Relaxed structures: AlBP2

A uniaxial stress strained AlBP2 along [1-100]. Positive strain is tensile. The atoms and the rest of the lattice relaxed, so that the only stress is the imposed one.

AlBP2 (P3m1), relaxed in MS1 (VASP):
{"group": "P3m1", "cell": {"a": 3.516, "c": 5.99}, "sites": [["Al", "1c", "2/3", "1/3", 0.0043], ["B", "1a", 0, 0, 0.5063], ["P", "1a", 0, 0, 0.8377], ["P", "1c", "2/3", "1/3", 0.4017]]}

AlBP2 (P3m1), +0.5% uniaxial strain along [1-100], relaxed in r2SCAN (VASP):
{"group": "Cm", "cell": {"a": 6.107, "b": 3.504, "c": 5.984, "beta": 90.03}, "sites": [["Al", "2a", 0.1664, 0.5, 0.0047], ["B", "2a", 0.3332, 0, 0.5061], ["P", "2a", 0.1666, 0.5, 0.4014], ["P", "2a", 0.3339, 0, 0.8378]]}

AlBP2 (P3m1), +0.5% uniaxial strain along [1-100], relaxed in PBEsol (VASP):
{"group": "Cm", "cell": {"a": 6.071, "b": 3.484, "c": 5.989, "beta": 90.03}, "sites": [["Al", "2a", 0.1665, 0.5, 0.0066], ["B", "2a", 0.3332, 0, 0.505], ["P", "2a", 0.1665, 0.5, 0.4032], ["P", "2a", 0.3339, 0, 0.8352]]}

AlBP2 (P3m1), +0.5% uniaxial strain along [1-100], relaxed in MS1 (VASP):
{"group": "Cm", "cell": {"a": 6.12, "b": 3.512, "c": 5.986, "beta": 90.04}, "sites": [["Al", "2a", 0.1665, 0.5, 0.004], ["B", "2a", 0.3331, 0, 0.5063], ["P", "2a", 0.1665, 0.5, 0.4017], ["P", "2a", 0.3339, 0, 0.838]]}

AlBP2 (P3m1), +1% uniaxial strain along [1-100], relaxed in r2SCAN (VASP):
{"group": "Cm", "cell": {"a": 6.138, "b": 3.501, "c": 5.981, "beta": 90.08}, "sites": [["Al", "2a", 0.1663, 0.5, 0.0044], ["B", "2a", 0.3328, 0, 0.5061], ["P", "2a", 0.1664, 0.5, 0.4013], ["P", "2a", 0.3345, 0, 0.8381]]}

AlBP2 (P3m1), +1% uniaxial strain along [1-100], relaxed in PBEsol (VASP):
{"group": "Cm", "cell": {"a": 6.101, "b": 3.48, "c": 5.986, "beta": 90.06}, "sites": [["Al", "2a", 0.1663, 0.5, 0.0063], ["B", "2a", 0.333, 0, 0.505], ["P", "2a", 0.1663, 0.5, 0.4032], ["P", "2a", 0.3345, 0, 0.8355]]}

AlBP2 (P3m1), +1% uniaxial strain along [1-100], relaxed in MS1 (VASP):
{"group": "Cm", "cell": {"a": 6.15, "b": 3.509, "c": 5.983, "beta": 90.08}, "sites": [["Al", "2a", 0.1663, 0.5, 0.0037], ["B", "2a", 0.3328, 0, 0.5064], ["P", "2a", 0.1664, 0.5, 0.4016], ["P", "2a", 0.3345, 0, 0.8383]]}

AlBP2 (P3m1), +1.5% uniaxial strain along [1-100], relaxed in r2SCAN (VASP):
{"group": "Cm", "cell": {"a": 6.168, "b": 3.497, "c": 5.978, "beta": 90.12}, "sites": [["Al", "2a", 0.1661, 0.5, 0.0041], ["B", "2a", 0.3326, 0, 0.5062], ["P", "2a", 0.1663, 0.5, 0.4013], ["P", "2a", 0.335, 0, 0.8384]]}

AlBP2 (P3m1), +1.5% uniaxial strain along [1-100], relaxed in MS1 (VASP):
{"group": "Cm", "cell": {"a": 6.181, "b": 3.505, "c": 5.979, "beta": 90.12}, "sites": [["Al", "2a", 0.1661, 0.5, 0.0034], ["B", "2a", 0.3326, 0, 0.5065], ["P", "2a", 0.1663, 0.5, 0.4016], ["P", "2a", 0.335, 0, 0.8386]]}

AlBP2 (P3m1), +1.5% uniaxial strain along [1-100], other dimensions held, relaxed in r2SCAN (VASP):
{"group": "Cm", "cell": {"a": 6.168, "b": 3.509, "c": 5.988, "beta": 90.0}, "sites": [["Al", "2a", 0.166, 0.5, 0.9961], ["B", "2a", 0.3328, 0, 0.4936], ["P", "2a", 0.1665, 0.5, 0.5988], ["P", "2a", 0.3347, 0, 0.1615]]}

AlBP2 (P3m1), +1.5% uniaxial strain along [1-100], other dimensions held, relaxed in PBEsol (VASP):
{"group": "Cm", "cell": {"a": 6.132, "b": 3.488, "c": 5.993, "beta": 90.0}, "sites": [["Al", "2a", 0.166, 0.5, 0.9942], ["B", "2a", 0.3329, 0, 0.4947], ["P", "2a", 0.1663, 0.5, 0.5969], ["P", "2a", 0.3348, 0, 0.1642]]}

AlBP2 (P3m1), +1.5% uniaxial strain along [1-100], other dimensions held, relaxed in MS1 (VASP):
{"group": "Cm", "cell": {"a": 6.181, "b": 3.516, "c": 5.99, "beta": 90.0}, "sites": [["Al", "2a", 0.166, 0.5, 0.9968], ["B", "2a", 0.3327, 0, 0.4934], ["P", "2a", 0.1665, 0.5, 0.5985], ["P", "2a", 0.3347, 0, 0.1614]]}
